Monoclinic Pb5SeTe4 from first principles

The starting structure is that of PbTe (Fm-3m), with 1/5 of the Te replaced by Se in one ordered arrangement.

PBE: plane-wave DFT (VASP), gave the structure
HSE06: hybrid DFT (VASP), at the PBE geometry
PET-MAD-S 1.6: machine-learned potential, relaxed for itself

Computing times, on virtual CPUs of a shared server
Method | k-points | One run
PBE (VASP) | 5×5×5 | 8.5 min on 1 CPU
HSE06 (VASP) | 3×3×3 | 5.9 min on 4 CPUs
PET-MAD-S 1.6 | n/a | under 1 s on 1 CPU
One run is the wall time to compute the 10-atom cell from scratch, at fixed geometry with those k-points, plus any analysis of its bands, orbitals and charges, which differs between methods.

The HSE06 k-mesh misses a band edge, which was reached by a step of 0.52 eV along the PBE bands. Spin-orbit coupling is left out of the properties listed below, though the crystal holds Pb and Te.

The crystal is monoclinic (C2/m). Its primitive cell in fractional coordinates:
a, b, c = 4.595, 7.956, 10.273 Å; α, β, γ = 75.03°, 102.92°, 106.78°
Se 0 0.5 0.5
Te 0.1965 0.0885 0.3045
Te 0.8035 0.9115 0.6955
Te 0.3956 0.6953 0.096
Te 0.6044 0.3047 0.904
Pb 0.4068 0.2182 0.5953
Pb 0 0 0
Pb 0.5933 0.7818 0.4047
Pb 0.1958 0.6022 0.7895
Pb 0.8042 0.3978 0.2105

The polar vibrations of monochalcogenides of Ge, Sn or Pb are sensitive to the pseudopotential, the basis and, with a narrow gap or none, the k-mesh. Under one functional, two programs can differ on them by tens of cm⁻¹, and even on whether the cell is stable, so a difference between methods needn't come from the functional. At 0 K, PBE finds no imaginary vibration at the zone centre.

Property | Method and value
Band gap (eV) | PBE gives 0.74, HSE06 gives 1.19
Formation energy (eV/atom) | PBE gives −0.439, PET-MAD-S 1.6 gives −0.551
Volume per atom (Å³) | PBE gives 34.28, PET-MAD-S 1.6 gives 34.01
Bulk modulus (GPa) | PBE gives 40, PET-MAD-S 1.6 gives 40
Shear modulus (GPa) | PBE gives 24, PET-MAD-S 1.6 gives 20
Debye temperature from elasticity (K) | PBE gives 179, PET-MAD-S 1.6 gives 164
Highest TO phonon at Γ (cm⁻¹) | PBE gives 109, PET-MAD-S 1.6 gives 109

In PBE the gap is nearly direct; the valence edge is mainly Te p and Pb s; the conduction edge is mainly Pb p.